Relaxed structures: RbFeCl3

Films of RbFeCl3 with (10-10) faces were cut to different thicknesses. Each has the bulk's composition, and bare surfaces. The in-plane lattice was held at the bulk's, and all atoms relaxed.

RbFeCl3 (P63/mmc), spin-polarized, relaxed in r2SCAN:
{"group": "P6_3/mmc", "cell": {"a": 7.113, "c": 5.882}, "sites": [["Cl", "6h", 0.1616, 0.3232, 0.25], ["Fe", "2a", 0, 0, 0], ["Rb", "2d", "1/3", "2/3", 0.75]]}

RbFeCl3 (P63/mmc), spin-polarized, relaxed in PBEsol:
{"group": "P6_3/mmc", "cell": {"a": 7.046, "c": 5.639}, "sites": [["Cl", "6h", 0.1626, 0.3253, 0.25], ["Fe", "2a", 0, 0, 0], ["Rb", "2d", "1/3", "2/3", 0.75]]}

RbFeCl3 (P63/mmc), spin-polarized, relaxed in r2SCAN+rVV10:
{"group": "P6_3/mmc", "cell": {"a": 7.016, "c": 5.801}, "sites": [["Cl", "6h", 0.1641, 0.3282, 0.25], ["Fe", "2a", 0, 0, 0], ["Rb", "2d", "1/3", "2/3", 0.75]]}

The (10-10) surface of RbFeCl3 (P63/mmc), 12.2 Å film, spin-polarized, relaxed in r2SCAN:
20
Lattice="7.1135 0 0 0 5.8825 0 0 0 23.163" pbc="T T F"
Cl 3.557 1.471 6.599
Rb 0 1.471 6.854
Cl 1.752 4.412 7.514
Cl 5.361 4.412 7.514
Fe 3.557 3.077 8.469
Fe 3.557 5.747 8.469
Cl 1.886 1.471 9.518
Cl 5.227 1.471 9.518
Cl 3.557 4.412 10.493
Rb 0 4.412 10.606
Rb 3.557 1.471 12.557
Cl 0 1.471 12.67
Cl 1.67 4.412 13.645
Cl 5.443 4.412 13.645
Fe 0 0.135 14.694
Fe 0 2.806 14.694
Cl 1.805 1.471 15.649
Cl 5.309 1.471 15.649
Rb 3.557 4.412 16.309
Cl 0 4.412 16.564

The (10-10) surface of RbFeCl3 (P63/mmc), 12.2 Å film, spin-polarized, relaxed in PBEsol:
20
Lattice="7.0465 0 0 0 5.6398 0 0 0 23.163" pbc="T T F"
Cl 3.523 1.41 6.626
Rb 0 1.41 6.876
Cl 1.72 4.23 7.514
Cl 5.327 4.23 7.514
Fe 3.523 2.969 8.487
Fe 3.523 5.49 8.487
Cl 1.868 1.41 9.521
Cl 5.179 1.41 9.521
Cl 3.523 4.23 10.533
Rb 0 4.23 10.61
Cl 0 1.41 12.63
Rb 3.523 1.41 12.553
Cl 1.656 4.23 13.642
Cl 5.391 4.23 13.642
Fe 0 0.149 14.676
Fe 0 2.67 14.676
Cl 1.804 1.41 15.649
Cl 5.243 1.41 15.649
Rb 3.523 4.23 16.287
Cl 0 4.23 16.537

The (10-10) surface of RbFeCl3 (P63/mmc), 12.2 Å film, spin-polarized, relaxed in r2SCAN+rVV10:
20
Lattice="7.0157 0 0 0 5.8018 0 0 0 23.163" pbc="T T F"
Cl 3.508 1.45 6.629
Rb 0 1.45 6.875
Cl 1.705 4.351 7.547
Cl 5.311 4.351 7.547
Fe 3.508 3.034 8.509
Fe 3.508 5.669 8.509
Cl 1.837 1.45 9.555
Cl 5.179 1.45 9.555
Cl 3.508 4.351 10.536
Rb 0 4.351 10.608
Cl 0 1.45 12.627
Rb 3.508 1.45 12.555
Cl 1.671 4.351 13.608
Cl 5.345 4.351 13.608
Fe 0 0.133 14.654
Fe 0 2.768 14.654
Cl 1.803 1.45 15.616
Cl 5.213 1.45 15.616
Rb 3.508 4.351 16.288
Cl 0 4.351 16.534
